Relaxed structures: HfZrTaS6

One point defect at a time was put into HfZrTaS6: Hf interstitial; O interstitial. The perfect cell has 27 atoms. Its lattice was held, and the atoms relaxed.

A neutral Hf interstitial in HfZrTaS6 (P312), 27-atom cell, relaxed in r2SCAN+D3(BJ):
{"group": "R32", "cell": {"a": 10.624, "c": 17.621}, "sites": [["Hf", "3a", 0, 0, 0], ["Hf", "9e", 0, 0.6655, 0.5], ["S", "18f", 0.106, 0.8887, 0.7479], ["S", "18f", 0.1068, 0.8904, 0.4174], ["S", "18f", 0.11, 0.5566, 0.7476], ["Ta", "3b", 0, 0, 0.5], ["Ta", "6c", 0, 0, 0.1706], ["Zr", "9e", 0, 0.3363, 0.5]]}

A neutral Hf interstitial in HfZrTaS6 (P312), 27-atom cell, relaxed in rVV10:
{"group": "R32", "cell": {"a": 10.744, "c": 17.614}, "sites": [["Hf", "3b", 0, 0, 0.5], ["Hf", "9d", 0, 0.6659, 0], ["S", "18f", 0.1066, 0.8885, 0.2464], ["S", "18f", 0.1071, 0.8904, 0.9161], ["S", "18f", 0.109, 0.556, 0.247], ["Ta", "3a", 0, 0, 0], ["Ta", "6c", 0, 0, 0.3276], ["Zr", "9d", 0, 0.3358, 0]]}

A neutral O interstitial in HfZrTaS6 (P312), 27-atom cell, relaxed in r2SCAN+D3(BJ):
{"group": "R32", "cell": {"a": 10.624, "c": 17.621}, "sites": [["Hf", "9d", 0, 0.3339, 0], ["O", "3b", 0, 0, 0.5], ["S", "18f", 0.0675, 0.5386, 0.2419], ["S", "18f", 0.0935, 0.8937, 0.2671], ["S", "18f", 0.1062, 0.5553, 0.5828], ["Ta", "9d", 0, 0.6657, 0], ["Zr", "3a", 0, 0, 0], ["Zr", "6c", 0, 0, 0.3879]]}

A neutral O interstitial in HfZrTaS6 (P312), 27-atom cell, relaxed in rVV10 (doubtful: a reported test of magnetic order or of stability may not show what is said of it):
{"group": "R32", "cell": {"a": 10.744, "c": 17.614}, "sites": [["Hf", "9d", 0, 0.3334, 0], ["O", "3b", 0, 0, 0.5], ["S", "18f", 0.068, 0.5389, 0.2411], ["S", "18f", 0.0941, 0.8935, 0.2654], ["S", "18f", 0.1067, 0.5554, 0.5816], ["Ta", "9d", 0, 0.6651, 0], ["Zr", "3a", 0, 0, 0], ["Zr", "6c", 0, 0, 0.3868]]}
